Crystal record: Tb4IrNi6Ge6 (Im-3m)

The starting structure is that of Tb4Ir7Ge6 (Im-3m), with the Ir on one of its sites replaced by Ni.

Method
VASP relaxed the atoms and the lattice in PBE, with PBE PAW potentials (Ni_pv, Ge_d, Tb_3, Ir), a 520 eV cutoff, Gaussian smearing of 0.1 eV and 5×5×5 k-points along the computed cell's own vectors. The spins are collinear and spin–orbit coupling is left out, so no moment has an orbital part. An atom's moment is the part within a sphere round it, so the atoms' moments needn't add up to the cell's.

Computing times, on virtual CPUs of a shared Intel Xeon server
Method | k-points | Work | Runs | Total CPU time
PBE (VASP) | 5×5×5 | 1 cell of 17 atoms, relaxed | 4 | 1.8 h
A total includes any relaxation, mostly from another method's geometry, and further runs for band edges, spin states, other properties or references, whose cells and meshes can differ.

The 4f electrons of Tb are frozen in the core, as in Tb³⁺, so no computed moment includes theirs. By Hund's rules the free ion has 9 μB, from spin and orbit together, and a crystal's field can lower that. The PBE formation energy is against the pure elements, each relaxed by the same method, and has no fitted corrections. In a test on known compounds, such values lay typically 0.05 eV per atom from measured enthalpies, and over 0.18 in one case of ten. It doesn't show whether the crystal is stable against other compounds.

Results
Property | Method and value
Net spin moment of the 17-atom cell, without the 4f electrons of Tb | PBE gives 0.00 μB
Formation energy | PBE gives −0.682 eV/atom
Volume | PBE gives 16.29 Å³ per atom

In PBE the state given has no atom with a moment of 0.1 μB or more, and no gap or one of under 0.1 eV. Its spins started with sizes of 1.5 μB on Ni. The crystal was first relaxed from a start with parallel spins, and two other patterns of signs were then tried at that geometry. Both ended with much the same moments as the first. An order that wasn't tried may lie lower. The relaxation kept the symmetry of the atoms and their starting spins. Any distortions of under 0.02 Å were then averaged out.

Structure
The crystal is cubic, Im-3m (No. 229), with a = 8.212 Å. These and the sites are of the conventional cell, and the computed one has 17 atoms.

Element | Site | Position | Spin moment in PBE, without the 4f electrons of Tb (μB)
Ni | 12d | 0, 1/4, 1/2 | 0.00
Ge | 12e | 0, 0, 0.3255 | 0.00
Tb | 8c | 1/4, 1/4, 1/4 | 0.00
Ir | 2a | 0, 0, 0 | 0.00